H4CoNBr3 (P63)

H4CoNBr3 was derived from H4FeNBr3 (P63) by replacing Fe by Co.

VASP relaxed the cell in r2SCAN, with PBE PAW potentials (H, N, Co, Br), a 520 eV cutoff, Gaussian smearing of 0.1 eV. That geometry also served for the hybrid HSE06 (VASP). A copy was also relaxed with PBEsol (VASP) and the machine-learned potential PET-OMat-S.

Computing times, on virtual CPUs of a shared Intel Xeon server
Method | k-points | One run
r2SCAN (VASP) | 5×5×5 | not given
PBEsol (VASP) | 5×5×5 | not given
r2SCAN-L (VASP) | 5×5×5 | not given
HSE06 (VASP) | 3×3×3 | not given
PET-OMat-S | n/a | under 1 s on 1 CPU
PBEsol+DMFT (w2dynamics) | 6×6×6 | 20 min on 8 CPUs
One run is the wall time to compute the 18-atom cell from scratch, at fixed geometry with those k-points, plus any analysis of its bands, orbitals and charges, which differs between methods. DMFT's k-points and times are for primitive cells, which can have fewer atoms, and one run covers its bands and all the iterations of its loop.

The formation energy's elemental references include the Br2 molecule. The density of states is a broadened average over interpolated bands, and can be 20% or more from the value at the Fermi level itself. Bulk H4CoNBr3 was computed with parallel spins. At its relaxed geometry under PBEsol, one antiparallel start ends about 110 meV per magnetic atom higher, and no other order was tried.

Property | r2SCAN | HSE06 | PBEsol | PET-OMat-S
Band gap (eV) | 0.78 | 2.75 | 0.00 | n/a
Formation energy (eV/atom) | −0.663 | n/a | −0.573 | −0.571
Spin moment per atom (μB) | 0.33 | 0.33 | 0.33 | n/a
Volume per atom (Å³) | 16.63 | n/a | 15.66 | 16.79
Density of states within 0.4 eV of E_F (states/eV per atom) | n/a | n/a | 0.42 | n/a

In r2SCAN the valence edge is mainly Co d; the conduction edge is mainly Co d. Dynamical mean-field theory (PBEsol+DMFT in w2dynamics; U = 8.1 eV and J = 0.88 eV on Co d; a static U of 3 eV on Br p and 6 eV on N p) describes the paramagnet at 600 K. Such results depend on U and J, and a gap is typically 0.6 eV off. The paramagnet is an insulator, whose states are 60% Co d just below the gap and 74% just above. It has a gap of about 3.6 eV and unscreened d moments of up to 2.9 μB.

At 0 K, PET-OMat-S finds it unstable against strain.

Hexagonal, P63 (No. 173), with a = 7.417 Å, c = 6.283 Å
H 2b (2/3, 1/3, 0.323), 6c (0.3281, 0.5318, 0.038)
N 2b (2/3, 1/3, 0.486)
Co 2a (0, 0, 0.288)
Br 6c (0.3182, 0.2002, 0.041)